Computed properties of ScMn3Ni6Cu6 (R3)

This crystal was derived from Ti2Ni3Cu3 (R32) by replacing Ti by Sc, then replacing 75% of the Sc by Mn in an ordered pattern.

We optimised the atoms and lattice with plane-wave r2SCAN in VASP, keeping the symmetry. For comparison we relaxed it with PBEsol (VASP) and the machine-learned potential PET-OMat-S.

Computing times, on virtual CPUs of a shared Intel Xeon server
Method | k-points | One run
r2SCAN (VASP) | 6×6×6 | not given
PBEsol (VASP) | 6×6×6 | not given
PET-OMat-S | n/a | under 1 s on 1 CPU
PBEsol+DMFT (w2dynamics) | 6×6×6 | 17 min on 16 CPUs
One run is the wall time to compute the 16-atom cell from scratch, at fixed geometry with those k-points, plus any analysis of its bands, orbitals and charges, which differs between methods. DMFT's k-points and times are for primitive cells, which can have fewer atoms, and one run covers its bands and all the iterations of its loop.

r2SCAN tends to overstate a metal's moments. The formation energy's elemental references include antiferromagnetic fcc Mn. The density of states is a broadened average over interpolated bands, and can be 20% or more from the value at the Fermi level itself. Bulk ScMn3Ni6Cu6 was computed with parallel spins. At its relaxed geometry under PBEsol, the lower of two antiparallel starts ends about 40 meV per magnetic atom higher, and no other order was tried.

data_ScMn3Ni6Cu6
_symmetry_space_group_name_H-M 'R3'
_symmetry_Int_Tables_number 146
_cell_length_a 6.877
_cell_length_b 6.877
_cell_length_c 14.528
_cell_angle_alpha 90
_cell_angle_beta 90
_cell_angle_gamma 120
loop_
_atom_site_label
_atom_site_fract_x
_atom_site_fract_y
_atom_site_fract_z
Mn1 0 0 0.8941
Mn2 0 0 0.3908
Mn3 0 0 0.6053
Sc1 0 0 0.1072
Ni1 0.0353 0.6653 0.1678
Ni2 0.6655 0.0215 0.3308
Cu1 0.4325 0.0985 0.0836
Cu2 0.2795 0.0027 0.252

At 0 K, PET-OMat-S finds no imaginary vibration at the zone centre.

Property | r2SCAN | PBEsol | PET-OMat-S
Formation energy (eV/atom) | −0.085 | −0.009 | −0.043
Spin moment per atom (μB) | 0.81 | 0.70 | n/a
Volume per atom (Å³) | 12.40 | 11.95 | 12.50
Bulk modulus (GPa) | n/a | n/a | 130
Density of states within 0.4 eV of E_F (states/eV per atom) | 0.53 | 0.65 | n/a

It has no band gap in r2SCAN. Dynamical mean-field theory (PBEsol+DMFT in w2dynamics; U = 6 eV and J = 0.76 eV on Mn d; U = 8.5 eV and J = 0.93 eV on Ni d) describes the paramagnet at 600 K. Such results depend on U and J. The paramagnet is a bad metal, in which d electrons of Mn scatter too strongly to form quasiparticles, so it has no mass enhancement. It has unscreened d moments of up to 3.7 μB.